Computed properties of Al3S4 (C2/m)

Al3S4 was derived from In3S4 (Fd-3m) by relaxing it anew from a structure of space group C2/m, then replacing In by Al.

Method
The geometry is from r2SCAN (our DFT code, 500 eV cutoff) under symmetry constraints. Single-point runs followed with RPA@r2SCAN (VASP). Values from PBEsol (our DFT code) follow a separate relaxation.

Computing times, on virtual CPUs of a shared AMD EPYC server
Method | k-points | One run
r2SCAN (our DFT code) | 10×6×10 | 61 s on 1 CPU
r2SCAN (GPAW) | 10×6×10 | not given
PBEsol (our DFT code) | 10×6×10 | 35 s on 1 CPU
r2SCAN+D4 (our DFT code) | 10×6×10 | 35 s on 1 CPU
MS0 (VASP) | 10×6×10 | not given
HSE06 (our DFT code) | 8×5×8 | 79 s on 4 CPUs
RPA@r2SCAN (VASP) | n/a | not given
One run is the wall time to compute the 7-atom cell from scratch, at fixed geometry with those k-points, plus any analysis of its bands, orbitals and charges, which differs between methods. The RPA's time for a cell covers about twenty starts of its program, on the primitive cell and several k-meshes, which count as one run.

The formation energy's elemental references include the S8 molecule. The RPA's numerical error is about 5 meV per atom in a crystal with a clear gap and 15 in one without, or at times three times that, so it doesn't resolve smaller differences. The density of states is a broadened average over interpolated bands, and can be 20% or more from the value at the Fermi level itself.

Properties
Property | Method and value
Formation energy (eV/atom) | r2SCAN gives −1.036, PBEsol gives −0.962, RPA@r2SCAN gives −1.180
Volume per atom (Å³) | r2SCAN gives 17.58, PBEsol gives 17.32
Bulk modulus (GPa) | PBEsol gives 74
Density of states at E_F (states/eV per atom) | r2SCAN gives 0.16, PBEsol gives 0.18
Shear modulus (GPa) | PBEsol gives 44
Debye temperature from elasticity (K) | PBEsol gives 500

It has no band gap in r2SCAN, and the states at the Fermi level are mainly Al s and S p. It has none in HSE06 either.

Stability
At 0 K, PBEsol finds no imaginary vibration at the zone centre.

Structure
data_Al3S4
_symmetry_space_group_name_H-M 'C2/m'
_symmetry_Int_Tables_number 12
_cell_length_a 12.877
_cell_length_b 3.496
_cell_length_c 6.003
_cell_angle_alpha 90
_cell_angle_beta 114.41
_cell_angle_gamma 90
loop_
_atom_site_label
_atom_site_fract_x
_atom_site_fract_y
_atom_site_fract_z
S1 0.1284 0 0.4576
S2 0.3647 0 0.0121
Al1 0 0 0
Al2 0.2703 0 0.2876